Relaxed structures: MnWF6

Biaxial strain was applied to MnWF6 in the (0001) plane. Positive strain is tensile. The atoms and the rest of the lattice relaxed, so that the only stress is the imposed one.

MnWF6 (R-3), -1.6% biaxial strain in the (0001) plane, spin-polarized, relaxed in PBE (VASP):
{"group": "R-3", "cell": {"a": 5.554, "c": 14.46}, "sites": [["F", "18f", 0.0131, 0.4264, 0.2479], ["Mn", "3a", 0, 0, 0], ["W", "3b", 0, 0, 0.5]]}

MnWF6 (R-3), -0.8% biaxial strain in the (0001) plane, spin-polarized, relaxed in PBE (VASP):
{"group": "R-3", "cell": {"a": 5.599, "c": 14.383}, "sites": [["F", "18f", 0.0128, 0.4326, 0.2479], ["Mn", "3a", 0, 0, 0], ["W", "3b", 0, 0, 0.5]]}

MnWF6 (R-3), +0.8% biaxial strain in the (0001) plane, spin-polarized, relaxed in PBE (VASP):
{"group": "R-3", "cell": {"a": 5.689, "c": 14.223}, "sites": [["F", "18f", 0.0122, 0.4462, 0.2477], ["Mn", "3a", 0, 0, 0], ["W", "3b", 0, 0, 0.5]]}

MnWF6 (R-3), +1.6% biaxial strain in the (0001) plane, spin-polarized, relaxed in PBE (VASP):
{"group": "R-3", "cell": {"a": 5.734, "c": 14.187}, "sites": [["F", "18f", 0.0116, 0.4574, 0.2475], ["Mn", "3a", 0, 0, 0], ["W", "3b", 0, 0, 0.5]]}

MnWF6 (R-3), +1.6% biaxial strain in the (0001) plane, other dimensions held, spin-polarized, relaxed in PBE (VASP):
{"group": "R-3", "cell": {"a": 5.734, "c": 14.338}, "sites": [["F", "18f", 0.0117, 0.4631, 0.2474], ["Mn", "3a", 0, 0, 0], ["W", "3b", 0, 0, 0.5]]}
